Relaxed structures: VMo

Films of VMo with (110) faces were cut to different thicknesses. Each has the bulk's composition, and bare surfaces. The in-plane lattice was held at the bulk's, and all atoms relaxed.

VMo (Pm-3m), relaxed in vdW-DF3-opt2 (Quantum ESPRESSO):
{"group": "Pm-3m", "cell": {"a": 3.049}, "sites": [["Mo", "1b", 0.5, 0.5, 0.5], ["V", "1a", 0, 0, 0]]}

The (110) surface of VMo (Pm-3m), 6.4 Å film, relaxed in r2SCAN (our DFT code):
6
Lattice="3.057 0 0 0 4.3232 0 0 0 17.2938" pbc="T T F"
Mo 1.528 0 6.492
V 0 2.162 6.574
V 0 0 8.647
Mo 1.528 2.162 8.647
V 0 2.162 10.72
Mo 1.528 0 10.802

The (110) surface of VMo (Pm-3m), 6.4 Å film, relaxed in PBEsol (our DFT code):
6
Lattice="3.0364 0 0 0 4.2941 0 0 0 17.2938" pbc="T T F"
Mo 1.518 0 6.51
V 0 2.147 6.589
V 0 0 8.647
Mo 1.518 2.147 8.647
V 0 2.147 10.704
Mo 1.518 0 10.784

The (110) surface of VMo (Pm-3m), 6.4 Å film, relaxed in vdW-DF3-opt2 (Quantum ESPRESSO):
6
Lattice="3.0489 0 0 0 4.3118 0 0 0 17.2938" pbc="T T F"
Mo 1.524 0 6.5
V 0 2.156 6.575
V 0 0 8.647
Mo 1.524 2.156 8.647
V 0 2.156 10.719
Mo 1.524 0 10.794

The (110) surface of VMo (Pm-3m), 8.6 Å film, relaxed in r2SCAN (our DFT code):
8
Lattice="3.057 0 0 0 4.3232 0 0 0 19.4407" pbc="T T F"
Mo 1.528 0 6.495
V 0 2.162 6.591
V 0 0 8.624
Mo 1.528 2.162 8.636
Mo 1.528 0 10.805
V 0 2.162 10.817
V 0 0 12.85
Mo 1.528 2.162 12.945

The (110) surface of VMo (Pm-3m), 8.6 Å film, relaxed in PBEsol (our DFT code):
8
Lattice="3.0364 0 0 0 4.2941 0 0 0 19.4407" pbc="T T F"
Mo 1.518 0 6.523
V 0 2.147 6.61
V 0 0 8.631
Mo 1.518 2.147 8.645
Mo 1.518 0 10.796
V 0 2.147 10.809
V 0 0 12.83
Mo 1.518 2.147 12.917

The (110) surface of VMo (Pm-3m), 8.6 Å film, relaxed in vdW-DF3-opt2 (Quantum ESPRESSO):
8
Lattice="3.0489 0 0 0 4.3118 0 0 0 19.4407" pbc="T T F"
Mo 1.524 0 6.507
V 0 2.156 6.593
V 0 0 8.626
Mo 1.524 2.156 8.64
Mo 1.524 0 10.801
V 0 2.156 10.814
V 0 0 12.848
Mo 1.524 2.156 12.934

The (110) surface of VMo (Pm-3m), 10.7 Å film, relaxed in r2SCAN (our DFT code):
10
Lattice="3.057 0 0 0 4.3232 0 0 0 21.5876" pbc="T T F"
Mo 1.528 0 6.485
V 0 2.162 6.578
V 0 0 8.631
Mo 1.528 2.162 8.625
Mo 1.528 0 10.794
V 0 2.162 10.794
V 0 0 12.956
Mo 1.528 2.162 12.963
V 0 2.162 15.009
Mo 1.528 0 15.103

The (110) surface of VMo (Pm-3m), 10.7 Å film, relaxed in PBEsol (our DFT code):
10
Lattice="3.0364 0 0 0 4.2941 0 0 0 21.5876" pbc="T T F"
Mo 1.518 0 6.519
V 0 2.147 6.604
V 0 0 8.646
Mo 1.518 2.147 8.64
Mo 1.518 0 10.794
V 0 2.147 10.794
V 0 0 12.942
Mo 1.518 2.147 12.947
V 0 2.147 14.984
Mo 1.518 0 15.068

The (110) surface of VMo (Pm-3m), 10.7 Å film, relaxed in vdW-DF3-opt2 (Quantum ESPRESSO):
10
Lattice="3.0489 0 0 0 4.3118 0 0 0 21.5876" pbc="T T F"
Mo 1.524 0 6.499
V 0 2.156 6.583
V 0 0 8.637
Mo 1.524 2.156 8.632
Mo 1.524 0 10.794
V 0 2.156 10.794
V 0 0 12.951
Mo 1.524 2.156 12.956
V 0 2.156 15.004
Mo 1.524 0 15.088

The (110) surface of VMo (Pm-3m), 12.9 Å film, relaxed in r2SCAN (our DFT code):
12
Lattice="3.057 0 0 0 4.3232 0 0 0 23.7344" pbc="T T F"
Mo 1.528 0 6.48
V 0 2.162 6.572
V 0 0 8.619
Mo 1.528 2.162 8.616
Mo 1.528 0 10.787
V 0 2.162 10.799
V 0 0 12.935
Mo 1.528 2.162 12.947
Mo 1.528 0 15.118
V 0 2.162 15.116
V 0 0 17.162
Mo 1.528 2.162 17.255

The (110) surface of VMo (Pm-3m), 12.9 Å film, relaxed in PBEsol (our DFT code):
12
Lattice="3.0364 0 0 0 4.2941 0 0 0 23.7344" pbc="T T F"
Mo 1.518 0 6.521
V 0 2.147 6.605
V 0 0 8.641
Mo 1.518 2.147 8.639
Mo 1.518 0 10.795
V 0 2.147 10.806
V 0 0 12.928
Mo 1.518 2.147 12.939
Mo 1.518 0 15.095
V 0 2.147 15.093
V 0 0 17.129
Mo 1.518 2.147 17.214

The (110) surface of VMo (Pm-3m), 12.9 Å film, relaxed in vdW-DF3-opt2 (Quantum ESPRESSO):
12
Lattice="3.0489 0 0 0 4.3118 0 0 0 23.7344" pbc="T T F"
Mo 1.524 0 6.493
V 0 2.156 6.578
V 0 0 8.627
Mo 1.524 2.156 8.625
Mo 1.524 0 10.79
V 0 2.156 10.802
V 0 0 12.933
Mo 1.524 2.156 12.944
Mo 1.524 0 15.109
V 0 2.156 15.108
V 0 0 17.156
Mo 1.524 2.156 17.241
